Relaxed structures: NiTeS2

Films of NiTeS2 with (11-20) faces were cut to different thicknesses. Each has the bulk's composition, and bare surfaces. Indices refer to the conventional cell of the ordered crystal (R-3m). The in-plane lattice was held at the bulk's, and all atoms relaxed.

The (11-20) surface of NiTeS2 (R-3m), 3.4 Å film, relaxed in r2SCAN:
8
Lattice="7.8833 -0.0079 0 -1.5059 5.7866 0 0 0 14.706" pbc="T T F"
S 6.277 1.09 6.442
S 0.101 4.689 6.442
Te 3.942 -0.004 7.082
Ni 0 0 7.342
Ni -0.753 2.893 7.364
Te 3.189 2.889 7.624
S 0.854 1.795 8.264
S 5.524 3.983 8.264

The (11-20) surface of NiTeS2 (R-3m), 3.4 Å film, relaxed in PBEsol:
8
Lattice="7.8249 0.0015 0 -1.4879 5.7174 0 0 0 14.706" pbc="T T F"
S 6.228 1.087 6.429
S 0.109 4.632 6.429
Te 3.912 0.001 7.083
Ni 0 0 7.336
Ni -0.744 2.859 7.37
Te 3.168 2.859 7.623
S 0.853 1.773 8.277
S 5.484 3.946 8.277

The (11-20) surface of NiTeS2 (R-3m), 5.1 Å film, relaxed in r2SCAN:
12
Lattice="7.8833 -0.0079 0 -1.5059 5.7866 0 0 0 16.4119" pbc="T T F"
S 6.467 0.802 6.569
S -0.09 4.976 6.569
Te 3.942 -0.004 6.711
Ni -0.753 2.893 6.844
Ni 0 0 8.206
S 0.747 2.127 8.206
Te 3.189 2.889 8.206
S 5.63 3.652 8.206
Ni -0.753 2.893 9.568
Te 3.942 -0.004 9.701
S 6.467 0.802 9.843
S -0.09 4.976 9.843

The (11-20) surface of NiTeS2 (R-3m), 5.1 Å film, relaxed in PBEsol:
12
Lattice="7.8249 0.0015 0 -1.4879 5.7174 0 0 0 16.4119" pbc="T T F"
S 6.428 0.791 6.582
S -0.091 4.928 6.582
Te 3.912 0.001 6.721
Ni -0.744 2.859 6.839
Ni 0 0 8.206
S 0.73 2.102 8.206
Te 3.168 2.859 8.206
S 5.607 3.617 8.206
Ni -0.744 2.859 9.572
Te 3.912 0.001 9.691
S 6.428 0.791 9.829
S -0.091 4.928 9.829

The (11-20) surface of NiTeS2 (R-3m), 6.8 Å film, relaxed in r2SCAN:
16
Lattice="7.8833 -0.0079 0 -1.5059 5.7866 0 0 0 18.1179" pbc="T T F"
S 6.514 0.83 6.51
S -0.136 4.949 6.51
Te 3.942 -0.004 6.734
Ni -0.753 2.893 6.872
Te 3.189 2.889 7.633
Ni 0 0 8.15
S 0.728 2.114 8.222
S 5.65 3.665 8.222
S 6.403 0.772 9.896
S -0.025 5.007 9.896
Ni -0.753 2.893 9.968
Te 3.942 -0.004 10.485
Ni 0 0 11.246
Te 3.189 2.889 11.384
S 0.616 2.055 11.608
S 5.761 3.723 11.608

The (11-20) surface of NiTeS2 (R-3m), 6.8 Å film, relaxed in PBEsol:
16
Lattice="7.8249 0.0015 0 -1.4879 5.7174 0 0 0 18.1179" pbc="T T F"
S 6.466 0.812 6.549
S -0.129 4.907 6.549
Te 3.912 0.001 6.831
Ni -0.744 2.859 6.877
Te 3.168 2.859 7.695
Ni 0 0 8.192
S 0.708 2.094 8.248
S 5.629 3.625 8.248
S 6.373 0.766 9.87
Ni -0.744 2.859 9.925
S -0.036 4.953 9.87
Te 3.912 0.001 10.423
Ni 0 0 11.241
Te 3.168 2.859 11.287
S 0.615 2.049 11.569
S 5.722 3.67 11.569
